Relaxed structures: K4SiCN4

In K4SiCN4, a fraction x of the K atoms was replaced by Na. Every composition used one cell of 10 atoms with 4 of these sites, and the atoms and the lattice relaxed.

K4SiCN4 (C2/m), relaxed in mBEEF (VASP):
{"group": "C2/m", "cell": {"a": 12.267, "b": 5.838, "c": 5.778, "beta": 93.44}, "sites": [["C", "2d", 0, 0.5, 0.5], ["K", "4i", 0.1479, 0.5, 0.9801], ["K", "4i", 0.1633, 0, 0.4993], ["N", "4i", 0.0997, 0.5, 0.475], ["N", "4i", 0.1289, 0, 0.9852], ["Si", "2a", 0, 0, 0]]}

K3NaSiCN4 (Cm), unstable to distortion according to a learned potential, relaxed in PBEsol (our DFT code):
{"group": "Cm", "cell": {"a": 11.833, "b": 5.52, "c": 5.693, "beta": 95.0}, "sites": [["C", "2a", 0.0013, 0.5, 0.4855], ["K", "2a", 0.1616, 0, 0.4976], ["K", "2a", 0.336, 0.5, 0.509], ["K", "2a", 0.3529, 0, 0.0292], ["N", "2a", 0.0985, 0.5, 0.4168], ["N", "2a", 0.1299, 0, 0.9695], ["N", "2a", 0.3622, 0.5, 0.0282], ["N", "2a", 0.4037, 0, 0.5497], ["Na", "2a", 0.1579, 0.5, 0.0139], ["Si", "2a", 0.4961, 0.5, 0.0007]]}

K2Na2SiCN4 (Cm), unstable to distortion according to a learned potential, relaxed in PBEsol (our DFT code):
{"group": "Cm", "cell": {"a": 11.642, "b": 5.448, "c": 5.531, "beta": 94.02}, "sites": [["C", "2a", 0.0094, 0.5, 0.5144], ["K", "2a", 0.1427, 0.5, 0.9729], ["K", "2a", 0.1677, 0, 0.4833], ["N", "2a", 0.111, 0.5, 0.4618], ["N", "2a", 0.1312, 0, 0.9634], ["N", "2a", 0.3625, 0.5, 0.0564], ["N", "2a", 0.4077, 0, 0.5744], ["Na", "2a", 0.3341, 0.5, 0.4876], ["Na", "2a", 0.338, 0, 0.9895], ["Si", "2a", 0.4957, 0.5, 0.9962]]}

KNa3SiCN4 (Cm), unstable to distortion according to a learned potential, relaxed in PBEsol (our DFT code):
{"group": "Cm", "cell": {"a": 11.514, "b": 5.111, "c": 5.345, "beta": 96.07}, "sites": [["C", "2a", 0.0117, 0.5, 0.5118], ["K", "2a", 0.1725, 0, 0.4871], ["N", "2a", 0.1103, 0.5, 0.4404], ["N", "2a", 0.1272, 0, 0.9644], ["N", "2a", 0.3543, 0.5, 0.0412], ["N", "2a", 0.4125, 0, 0.5865], ["Na", "2a", 0.149, 0.5, 0.9811], ["Na", "2a", 0.3358, 0.5, 0.4924], ["Na", "2a", 0.3372, 0, 0.0064], ["Si", "2a", 0.4896, 0.5, 0.9886]]}
